ZnTiWO6 (Cm)

The starting structure is that of CaV2O6 (C2/m), with Ca replaced by Zn and V replaced by equal parts of Ti and W in one ordered arrangement.

We optimised the atoms and lattice with plane-wave LDA in VASP, keeping the symmetry. We then ran r2SCAN (VASP) on the result. For comparison we relaxed it with the machine-learned potential PET-OMat-S+D3(BJ).

Computing times, on virtual CPUs of a shared server
Method | k-points | One run
LDA (VASP) | 7×7×4 | 3.1 min on 1 CPU
r2SCAN (VASP) | 7×7×4 | 5.6 min on 4 CPUs
PET-OMat-S+D3(BJ) | n/a | under 1 s on 1 CPU
One run is the wall time to compute the 9-atom cell from scratch, at fixed geometry with those k-points, plus any analysis of its bands, orbitals and charges, which differs between methods.

A machine-learned potential finds that this structure, once disturbed, distorts and gains at least 11 meV per atom. Spin-orbit coupling is left out of the properties listed below, though the crystal holds W.

The crystal is monoclinic, Cm (No. 8), with a = 9.495 Å, b = 3.697 Å, c = 6.363 Å, β = 114.2°. Its sites are O 2a (0.299, 0, 0.431), 2a (0.688, 0, 0.568), 2a (0.650, 0, 0.092), 2a (0.989, 0, 0.295), 2a (0.335, 0, 0.899), 2a (0.014, 0, 0.710); Ti 2a (0.816, 0, 0.350); Zn 2a (0.031, 0, 0.026); W 2a (0.177, 0, 0.629). Ti has 6 O at 1.75 to 2.30 Å; Zn has 4 O at 1.91 to 2.11 Å; W has 6 O at 1.75 to 2.15 Å.

At 0 K, PET-OMat-S+D3(BJ) finds it unstable against strain.

Band gap (eV): LDA gives 2.59, r2SCAN gives 2.86
Formation energy (eV/atom): LDA gives −2.579
Volume per atom (Å³): LDA gives 11.32, PET-OMat-S+D3(BJ) gives 11.99

In LDA the gap is direct; the valence edge is mainly O p; the conduction edge is mainly W d and O p.